Relaxed structures: CrPd2Au

In CrPd2Au, one Cr atom in 8 was replaced by Ni, Mo or W. All runs used one cell of 32 atoms, in which the atoms and the lattice relaxed.

Ni substituting for Cr in CrPd2Au (P4/mmm), 1 in 8, spin-polarized, relaxed in r2SCAN:
{"group": "I4/mmm", "cell": {"a": 7.982, "c": 15.434}, "sites": [["Au", "8f", 0.25, 0.25, 0.25], ["Au", "8h", 0.2476, 0.2476, 0], ["Cr", "2b", 0, 0, 0.5], ["Cr", "4c", 0, 0.5, 0], ["Cr", "4d", 0, 0.5, 0.25], ["Cr", "4e", 0, 0, 0.2507], ["Ni", "2a", 0, 0, 0], ["Pd", "16n", 0, 0.248, 0.1248], ["Pd", "16n", 0, 0.2506, 0.3753]]}

Ni substituting for Cr in CrPd2Au (P4/mmm), 1 in 8, spin-polarized, relaxed in PBEsol (doubtful):
{"group": "I4/mmm", "cell": {"a": 7.842, "c": 15.345}, "sites": [["Au", "8f", 0.25, 0.25, 0.25], ["Au", "8h", 0.2482, 0.2482, 0], ["Cr", "2b", 0, 0, 0.5], ["Cr", "4c", 0, 0.5, 0], ["Cr", "4d", 0, 0.5, 0.25], ["Cr", "4e", 0, 0, 0.2503], ["Ni", "2a", 0, 0, 0], ["Pd", "16n", 0, 0.2494, 0.1251], ["Pd", "16n", 0, 0.2504, 0.3754]]}

Mo substituting for Cr in CrPd2Au (P4/mmm), 1 in 8, spin-polarized, relaxed in r2SCAN:
{"group": "I4/mmm", "cell": {"a": 8.001, "c": 15.444}, "sites": [["Au", "8f", 0.25, 0.25, 0.25], ["Au", "8h", 0.2499, 0.2499, 0], ["Cr", "2b", 0, 0, 0.5], ["Cr", "4c", 0, 0.5, 0], ["Cr", "4d", 0, 0.5, 0.25], ["Cr", "4e", 0, 0, 0.252], ["Mo", "2a", 0, 0, 0], ["Pd", "16n", 0, 0.2455, 0.1231], ["Pd", "16n", 0, 0.2512, 0.3754]]}

Mo substituting for Cr in CrPd2Au (P4/mmm), 1 in 8, spin-polarized, relaxed in PBEsol:
{"group": "I4/mmm", "cell": {"a": 7.885, "c": 15.368}, "sites": [["Au", "8f", 0.25, 0.25, 0.25], ["Au", "8h", 0.2497, 0.2497, 0.5], ["Cr", "2b", 0, 0, 0.5], ["Cr", "4c", 0, 0.5, 0], ["Cr", "4d", 0, 0.5, 0.25], ["Cr", "4e", 0, 0, 0.2516], ["Mo", "2a", 0, 0, 0], ["Pd", "16n", 0, 0.2474, 0.1238], ["Pd", "16n", 0, 0.2507, 0.3752]]}

W substituting for Cr in CrPd2Au (P4/mmm), 1 in 8, spin-polarized, relaxed in r2SCAN:
{"group": "I4/mmm", "cell": {"a": 8.004, "c": 15.432}, "sites": [["Au", "8f", 0.25, 0.25, 0.25], ["Au", "8h", 0.2499, 0.2499, 0.5], ["Cr", "2b", 0, 0, 0.5], ["Cr", "4c", 0, 0.5, 0], ["Cr", "4d", 0, 0.5, 0.25], ["Cr", "4e", 0, 0, 0.2526], ["Pd", "16n", 0, 0.2443, 0.1225], ["Pd", "16n", 0, 0.2516, 0.3754], ["W", "2a", 0, 0, 0]]}

W substituting for Cr in CrPd2Au (P4/mmm), 1 in 8, spin-polarized, relaxed in PBEsol:
{"group": "I4/mmm", "cell": {"a": 7.891, "c": 15.357}, "sites": [["Au", "8f", 0.25, 0.25, 0.25], ["Au", "8h", 0.2496, 0.2496, 0.5], ["Cr", "2b", 0, 0, 0.5], ["Cr", "4c", 0, 0.5, 0], ["Cr", "4d", 0, 0.5, 0.25], ["Cr", "4e", 0, 0, 0.2522], ["Pd", "16n", 0, 0.2462, 0.1232], ["Pd", "16n", 0, 0.251, 0.3752], ["W", "2a", 0, 0, 0]]}
